Rb2NbF4 (I4/mmm)

This crystal was modelled from Cs2VF4 (I4/mmm) by replacing V by Nb, then replacing Cs by Rb.

The geometry is from PBEsol (our DFT code, 420 eV cutoff) under symmetry constraints. Values from the hybrid HSE06 (our DFT code), the machine-learned potential PET-MAD-S 1.6 and r2SCAN (our DFT code) follow a separate relaxation.

Computing times, on virtual CPUs of a shared AMD EPYC server
Method | k-points | One run
PBEsol (our DFT code) | 8×8×8 | 23 s on 1 CPU
r2SCAN (our DFT code) | 8×8×8 | 22 s on 1 CPU
r2SCAN-L (VASP) | 8×8×8 | not given
HSE06 (our DFT code) | 7×7×7 | 39 s on 4 CPUs
PET-MAD-S 1.6 | n/a | under 1 s on 1 CPU
One run is the wall time to compute the 7-atom cell from scratch, at fixed geometry with those k-points, plus any analysis of its bands, orbitals and charges, which differs between methods.

HSE06 tends to make a metal's bands too wide and its moments too large, so a GGA is often nearer to measurement. The density of states is a broadened average over interpolated bands, and can be 20% or more from the value at the Fermi level itself.

The crystal is tetragonal (I4/mmm). Its primitive cell in POSCAR format:
Rb2NbF4
1.0
-4.2499 0 0
0 -4.2499 0
2.1249 2.1249 7.0095
F Nb Rb
4 1 2
Direct
0 0.5 0
0.5 0 0
0.1554 0.1554 0.3108
0.8446 0.8446 0.6892
0 0 0
0.3534 0.3534 0.7068
0.6466 0.6466 0.2932

At 0 K, PBEsol finds a vibration that is very soft or unstable.

Method | Formation energy (eV/atom) | Volume per atom (Å³) | Density of states at E_F (states/eV per atom) | Highest phonon at Γ (cm⁻¹)
PBEsol | −2.253 | 18.09 | 0.75 | 492
HSE06 | −2.275 | 19.66 | 0.67 | 412
PET-MAD-S 1.6 | −2.542 | 18.35 | n/a | 519
r2SCAN | −2.472 | 18.37 | 0.77 | 498

It has no band gap in PBEsol, and the states at the Fermi level are mainly Nb d. It has none in HSE06 either. PBEsol+DMFT in the program w2dynamics has no result, as its moments came out too far above those with which the cell was relaxed.